Crystal record: Tl5AlBi6 (I4/mmm)

Tl5AlBi6 was modelled from Tl5InBi6 (I4/mmm; itself made from TlBi by substitution) by replacing In by Al.

Method
VASP relaxed the cell in PBEsol, with PBE PAW potentials (Al, Tl_d, Bi_d), a 450 eV cutoff, Gaussian smearing of 0.1 eV. A copy was also relaxed with the machine-learned potential PET-OMAD-S.

Computing times, on virtual CPUs of a shared server
Method | k-points | One run
PBEsol (VASP) | 5×5×5 | 3.3 min on 2 CPUs
PET-OMAD-S | n/a | under 1 s on 1 CPU
One run is the wall time to compute the 12-atom cell from scratch, at fixed geometry with those k-points, plus any analysis of its bands, orbitals and charges, which differs between methods.

The cell's proportions changed by 86% as it relaxed. The density of states is a broadened average over interpolated bands, and can be 20% or more from the value at the Fermi level itself. In a related crystal, the density of states within 0.4 eV of E_F still moved on a denser k-mesh.

Structure
data_Tl5AlBi6
_symmetry_space_group_name_H-M 'I4/mmm'
_symmetry_Int_Tables_number 139
_cell_length_a 4.784
_cell_length_b 4.784
_cell_length_c 30.59
_cell_angle_alpha 90
_cell_angle_beta 90
_cell_angle_gamma 90
loop_
_atom_site_label
_atom_site_fract_x
_atom_site_fract_y
_atom_site_fract_z
Al1 0 0 0
Tl1 0 0 0.1649
Tl2 0 0 0.3352
Tl3 0 0 0.5
Bi1 0 0.5 0.0783
Bi2 0 0.5 0.25

Properties
Formation energy (eV/atom): PBEsol gives 0.050, PET-OMAD-S gives 0.032
Volume per atom (Å³): PBEsol gives 29.17, PET-OMAD-S gives 28.98
Bulk modulus (GPa): PET-OMAD-S gives 45
Density of states within 0.4 eV of E_F (states/eV per atom): PBEsol gives 0.54

It has no band gap in PBEsol, and the states at the Fermi level are mainly Bi p.

Stability
At 0 K, PET-OMAD-S finds no imaginary vibration in a supercell of 48 atoms. In PBEsol it is unstable against its elements.